Crystal record: HfTi2Cu3Ga3 (Amm2)

This crystal was modelled from HfRhGa (P-62m) by replacing Rh by Cu, then replacing 66.7% of the Hf by Ti in an ordered pattern.

Our DFT code relaxed the cell in r2SCAN, with our DFT code's soft PAW datasets, plane waves to 500 eV, Gaussian smearing of 0.1 eV. A copy was also relaxed with the hybrid HSE06 (our DFT code), PBEsol (our DFT code) and the machine-learned potential PET-OMat-S.

Computing times, on virtual CPUs of a shared AMD EPYC server
Method | k-points | One run
r2SCAN (our DFT code) | 5×5×8 | 98 s on 1 CPU
r2SCAN (VASP) | 5×5×8 | not given
PBEsol (our DFT code) | 5×5×8 | 68 s on 1 CPU
OFR2 (VASP) | 5×5×8 | not given
r2SCAN+SOC (our DFT code) | 5×5×8 | 1.7 min on 2 CPUs
HSE06 (our DFT code) | 5×5×8 | 90 s on 6 CPUs
PET-OMat-S | n/a | under 1 s on 1 CPU
One run is the wall time to compute the 9-atom cell from scratch, at fixed geometry with those k-points, plus any analysis of its bands, orbitals and charges, which differs between methods.

HSE06 tends to make a metal's bands too wide and its moments too large, so a GGA is often nearer to measurement. The density of states is a broadened average over interpolated bands, and can be 20% or more from the value at the Fermi level itself.

The crystal is orthorhombic (Amm2). Its primitive cell in extended XYZ format, in Å:
9
Lattice="6.3667 0.0193 0 -3.1666 5.4848 0 0 0 3.8289" pbc="T T T"
Ga -0.79 1.369 1.914
Ga 1.61 0.016 1.914
Ga 2.381 4.117 1.914
Cu -0.024 0.041 0
Cu 3.168 1.816 1.914
Cu 0.044 3.668 1.914
Hf -1.825 3.161 0
Ti 0.503 5.483 0
Ti 1.367 2.325 0

Property | r2SCAN | HSE06 | PBEsol | PET-OMat-S
Formation energy (eV/atom) | −0.355 | −0.316 | −0.351 | −0.300
Volume per atom (Å³) | 14.88 | 15.07 | 14.65 | 15.24
Bulk modulus (GPa) | n/a | n/a | n/a | 123
Density of states within 0.4 eV of E_F (states/eV per atom) | 0.47 | 0.30 | 0.55 | n/a

It has no band gap in r2SCAN. It has none in HSE06 either.

At 0 K, PET-OMat-S finds no imaginary vibration in a supercell of 72 atoms. Its r2SCAN energy of mixing from HfCuGa and TiCuGa in the P-62m structure is +4 meV/atom.